Computed properties of Zr2SeS (Ama2)

This crystal was built from ZrS (P4/nmm) by replacing 50% of the S by Se in an ordered pattern, then rearranging the Se and S atoms into a pattern of space group Ama2.

PBEsol: plane-wave DFT (Quantum ESPRESSO), gave the structure
PET-OMat-S: machine-learned potential, relaxed for itself

Computing times, on virtual CPUs of a shared Intel Xeon server
Method | k-points | One run
PBEsol (Quantum ESPRESSO) | 6×6×5 | 4.1 min on 16 CPUs
r2SCAN (VASP) | 6×6×5 | not given
TM (VASP) | 6×6×5 | not given
PET-OMat-S | n/a | under 1 s on 1 CPU
One run is the wall time to compute the 16-atom cell from scratch, at fixed geometry with those k-points, plus any analysis of its bands, orbitals and charges, which differs between methods.

The formation energy's elemental references include the S8 molecule. The density of states is a broadened average over interpolated bands, and can be 20% or more from the value at the Fermi level itself. The k-mesh alone can make changes of about 3% in the density of states, so its trend here is hardly resolved.

The crystal is orthorhombic (Ama2). Its primitive cell in POSCAR format:
Zr2SeS
1.0
-0.0005 3.6308 5.6362
0.0005 -3.6308 5.6362
7.2176 0.0011 0
Se S Zr
4 4 8
Direct
0.3374 0.3378 0.25
0.8378 0.8374 0.75
0.8979 0.3979 0.5
0.8979 0.3979 0
0.3477 0.3469 0.75
0.8469 0.8477 0.25
0.3952 0.8952 0
0.3952 0.8952 0.5
0.0962 0.0687 0.25
0.5687 0.5962 0.75
0.1019 0.0746 0.75
0.5746 0.6019 0.25
0.6531 0.1531 0
0.1567 0.6567 0.5
0.1567 0.6567 0
0.6531 0.1531 0.5

Formation energy (eV/atom): PBEsol gives −1.449, PET-OMat-S gives −1.336
Volume per atom (Å³): PBEsol gives 18.46, PET-OMat-S gives 19.50
Bulk modulus (GPa): PET-OMat-S gives 57
Density of states within 0.4 eV of E_F (states/eV per atom): PBEsol gives 0.61

It has no band gap in PBEsol, and the states at the Fermi level are mainly Zr d. The tight-binding model GFN1-xTB disagrees on the density of states within 0.4 eV of E_F, giving 3.60 states/eV per atom.

At 0 K, PET-OMat-S finds a vibration that is very soft or unstable. In PBEsol another ordering, of space group P21/m, lies 10 meV/atom lower.